Relaxed structures: Hf2TaNbN4

In Hf2TaNbN4, one Hf atom in 8 was replaced by Na or Sn. All runs used one cell of 32 atoms, in which the atoms and the lattice relaxed.

Hf2TaNbN4 (P-6m2), relaxed in r2SCAN (VASP):
{"group": "P-6m2", "cell": {"a": 3.032, "c": 11.095}, "sites": [["Hf", "2i", "2/3", "1/3", 0.2498], ["N", "2g", 0, 0, 0.1221], ["N", "2g", 0, 0, 0.3788], ["Nb", "1c", "1/3", "2/3", 0], ["Ta", "1d", "1/3", "2/3", 0.5]]}

Hf2TaNbN4 (P-6m2), relaxed in PBEsol (VASP):
{"group": "P-6m2", "cell": {"a": 3.019, "c": 11.0}, "sites": [["Hf", "2i", "2/3", "1/3", 0.2504], ["N", "2g", 0, 0, 0.1211], ["N", "2g", 0, 0, 0.3783], ["Nb", "1d", "1/3", "2/3", 0.5], ["Ta", "1c", "1/3", "2/3", 0]]}

Na substituting for Hf in Hf2TaNbN4 (P-6m2), 1 in 8, relaxed in r2SCAN (VASP):
{"group": "P3m1", "cell": {"a": 6.076, "c": 11.017}, "sites": [["Hf", "1b", "1/3", "2/3", 0.8737], ["Hf", "3d", 0.3336, 0.1668, 0.8739], ["Hf", "3d", 0.3466, 0.1733, 0.3744], ["N", "1a", 0, 0, 0.0038], ["N", "1a", 0, 0, 0.2496], ["N", "1a", 0, 0, 0.4972], ["N", "1a", 0, 0, 0.7452], ["N", "3d", 0.003, 0.5015, 0.7464], ["N", "3d", 0.0036, 0.5018, 0.0031], ["N", "3d", 0.5048, 0.0096, 0.2445], ["N", "3d", 0.5054, 0.0108, 0.5029], ["Na", "1b", "1/3", "2/3", 0.3744], ["Nb", "1c", "2/3", "1/3", 0.6272], ["Nb", "3d", 0.1671, 0.3343, 0.6213], ["Ta", "1c", "2/3", "1/3", 0.1209], ["Ta", "3d", 0.1674, 0.3348, 0.1268]]}

Na substituting for Hf in Hf2TaNbN4 (P-6m2), 1 in 8, relaxed in PBEsol (VASP):
{"group": "P3m1", "cell": {"a": 6.051, "c": 10.925}, "sites": [["Hf", "1b", "1/3", "2/3", 0.8736], ["Hf", "3d", 0.3334, 0.1667, 0.8738], ["Hf", "3d", 0.3446, 0.1723, 0.3745], ["N", "1a", 0, 0, 0.0042], ["N", "1a", 0, 0, 0.2488], ["N", "1a", 0, 0, 0.4984], ["N", "1a", 0, 0, 0.7445], ["N", "3d", 0.0031, 0.5016, 0.7459], ["N", "3d", 0.0036, 0.5018, 0.0032], ["N", "3d", 0.5048, 0.0096, 0.2439], ["N", "3d", 0.5053, 0.0106, 0.5039], ["Na", "1b", "1/3", "2/3", 0.3744], ["Nb", "1c", "2/3", "1/3", 0.6275], ["Nb", "3d", 0.1671, 0.3342, 0.6215], ["Ta", "1c", "2/3", "1/3", 0.1207], ["Ta", "3d", 0.1673, 0.3346, 0.1267]]}

Sn substituting for Hf in Hf2TaNbN4 (P-6m2), 1 in 8, relaxed in r2SCAN (VASP):
{"group": "P3m1", "cell": {"a": 6.08, "c": 11.204}, "sites": [["Hf", "1b", "1/3", "2/3", 0.8738], ["Hf", "3d", 0.3332, 0.1666, 0.874], ["Hf", "3d", 0.3376, 0.1688, 0.3741], ["N", "1a", 0, 0, 0.001], ["N", "1a", 0, 0, 0.2445], ["N", "1a", 0, 0, 0.5019], ["N", "1a", 0, 0, 0.7484], ["N", "3d", 0.002, 0.501, 0.7493], ["N", "3d", 0.0026, 0.5013, 0], ["N", "3d", 0.5071, 0.0142, 0.2356], ["N", "3d", 0.5076, 0.0153, 0.5111], ["Nb", "1c", "2/3", "1/3", 0.6313], ["Nb", "3d", 0.1659, 0.3319, 0.6274], ["Sn", "1b", "1/3", "2/3", 0.3772], ["Ta", "1c", "2/3", "1/3", 0.117], ["Ta", "3d", 0.1665, 0.3329, 0.1208]]}

Sn substituting for Hf in Hf2TaNbN4 (P-6m2), 1 in 8, relaxed in PBEsol (VASP):
{"group": "P3m1", "cell": {"a": 6.055, "c": 11.105}, "sites": [["Hf", "1b", "1/3", "2/3", 0.8736], ["Hf", "3d", 0.3331, 0.1665, 0.8738], ["Hf", "3d", 0.337, 0.1685, 0.3743], ["N", "1a", 0, 0, 0.0016], ["N", "1a", 0, 0, 0.2446], ["N", "1a", 0, 0, 0.5023], ["N", "1a", 0, 0, 0.7473], ["N", "3d", 0.0024, 0.5012, 0.7485], ["N", "3d", 0.0029, 0.5015, 0.0004], ["N", "3d", 0.5073, 0.0147, 0.236], ["N", "3d", 0.5079, 0.0159, 0.5113], ["Nb", "1c", "2/3", "1/3", 0.6317], ["Nb", "3d", 0.166, 0.332, 0.6271], ["Sn", "1b", "1/3", "2/3", 0.3767], ["Ta", "1c", "2/3", "1/3", 0.1166], ["Ta", "3d", 0.1664, 0.3328, 0.1211]]}
